Relaxed structures: CaF2

In CaF2, a fraction x of the Ca atoms was replaced by Cd. Every composition used one cell of 12 atoms with 4 of these sites, and the atoms and the lattice relaxed.

Ca3CdF8 (Pm-3m), relaxed in r2SCAN (VASP):
{"group": "Pm-3m", "cell": {"a": 5.44}, "sites": [["Ca", "3c", 0, 0.5, 0.5], ["Cd", "1a", 0, 0, 0], ["F", "8g", 0.2497, 0.2497, 0.2497]]}

Ca3CdF8 (Pm-3m), relaxed in BEEF-vdW (VASP):
{"group": "Pm-3m", "cell": {"a": 5.563}, "sites": [["Ca", "3c", 0, 0.5, 0.5], ["Cd", "1a", 0, 0, 0], ["F", "8g", 0.2503, 0.2503, 0.2503]]}

Ca3CdF8 (Pm-3m), relaxed in LDA (ABINIT):
{"group": "Pm-3m", "cell": {"a": 5.317}, "sites": [["Ca", "3c", 0, 0.5, 0.5], ["Cd", "1a", 0, 0, 0], ["F", "8g", 0.2501, 0.2501, 0.2501]]}

CaCdF4 (P4/mmm), relaxed in r2SCAN (VASP):
{"group": "P4/mmm", "cell": {"a": 3.839, "c": 5.429}, "sites": [["Ca", "1d", 0.5, 0.5, 0.5], ["Cd", "1a", 0, 0, 0], ["F", "4i", 0, 0.5, 0.2493]]}

CaCdF4 (P4/mmm), relaxed in BEEF-vdW (VASP):
{"group": "P4/mmm", "cell": {"a": 3.928, "c": 5.554}, "sites": [["Ca", "1d", 0.5, 0.5, 0.5], ["Cd", "1a", 0, 0, 0], ["F", "4i", 0, 0.5, 0.2506]]}

CaCdF4 (P4/mmm), relaxed in LDA (ABINIT):
{"group": "P4/mmm", "cell": {"a": 3.756, "c": 5.312}, "sites": [["Ca", "1d", 0.5, 0.5, 0.5], ["Cd", "1a", 0, 0, 0], ["F", "4i", 0, 0.5, 0.2502]]}

CaCdF4 (P4/mmm), relaxed in AM05 (SIESTA):
{"group": "P4/mmm", "cell": {"a": 3.831, "c": 5.406}, "sites": [["Ca", "1d", 0.5, 0.5, 0.5], ["Cd", "1a", 0, 0, 0], ["F", "4i", 0, 0.5, 0.2503]]}

CaCd3F8 (Pm-3m), relaxed in r2SCAN (VASP):
{"group": "Pm-3m", "cell": {"a": 5.417}, "sites": [["Ca", "1b", 0.5, 0.5, 0.5], ["Cd", "3d", 0, 0, 0.5], ["F", "8g", 0.2497, 0.2497, 0.2497]]}

CaCd3F8 (Pm-3m), relaxed in BEEF-vdW (VASP):
{"group": "Pm-3m", "cell": {"a": 5.545}, "sites": [["Ca", "1b", 0.5, 0.5, 0.5], ["Cd", "3d", 0, 0, 0.5], ["F", "8g", 0.2503, 0.2503, 0.2503]]}

CaCd3F8 (Pm-3m), relaxed in LDA (ABINIT):
{"group": "Pm-3m", "cell": {"a": 5.305}, "sites": [["Ca", "1b", 0.5, 0.5, 0.5], ["Cd", "3d", 0, 0, 0.5], ["F", "8g", 0.2501, 0.2501, 0.2501]]}

CdF2 (Fm-3m), relaxed in BEEF-vdW (VASP):
{"group": "Fm-3m", "cell": {"a": 5.535}, "sites": [["Cd", "4a", 0, 0, 0], ["F", "8c", 0.25, 0.25, 0.25]]}

CdF2 (Fm-3m), relaxed in AM05 (SIESTA):
{"group": "Fm-3m", "cell": {"a": 5.375}, "sites": [["Cd", "4a", 0, 0, 0], ["F", "8c", 0.25, 0.25, 0.25]]}
